LaYCo4Au4As4 (Pm)

LaYCo4Au4As4 was derived from YCo2Au2As2 (Pm; itself made from YNi4As2 by substitution) by replacing 50% of the Y by La in an ordered pattern.

The geometry is from PBEsol (420 eV cutoff) under symmetry constraints. Values from the machine-learned potential PET-OMat-S follow a separate relaxation.

Computing times, on virtual CPUs of a shared Intel Xeon (Granite Rapids) server
Method | k-points | One run
PBEsol | 4×9×5 | 3 min on 16 CPUs
PET-OMat-S | n/a | under 1 s on 1 CPU
One run is the wall time to compute the 14-atom cell from scratch, at fixed geometry with those k-points, plus any analysis of its bands, orbitals and charges, which differs between methods.

The density of states is a broadened average over interpolated bands, and can be 20% or more from the value at the Fermi level itself. The spins were started parallel, and another order may lie lower.

The crystal is monoclinic (Pm). Its primitive cell in extended XYZ format, in Å:
14
Lattice="8.3601 0 0.4216 0 3.7546 0 0.4094 0 7.4865" pbc="T T T"
Co 5.125 1.877 1.238
Co 1.901 1.877 4.931
Co 6.904 1.877 3.113
Co 6.109 0 6.953
As 6.416 1.877 5.473
As 2.217 1.877 2.68
As 2.032 0 6.229
As 6.306 0 1.799
La 4.375 0 4.103
Y 8.405 1.877 7.708
Au 4.025 1.877 6.63
Au 0.459 0 2.096
Au 8.246 0 5.156
Au 3.251 0 1.202

Property | Method and value
Formation energy (eV/atom) | PBEsol gives −0.348, PET-OMat-S gives −0.327
Spin moment per atom (μB) | PBEsol gives 0.08
Volume per atom (Å³) | PBEsol gives 16.74, PET-OMat-S gives 17.58
Bulk modulus (GPa) | PET-OMat-S gives 93
Density of states within 0.4 eV of E_F (states/eV per atom) | PBEsol gives 0.76

It has no band gap in PBEsol, and the states at the Fermi level are mainly Co d. r2SCAN in a DFT program has no result, as it didn't converge within the allowed steps.

At 0 K, PET-OMat-S finds a vibration that is very soft or unstable.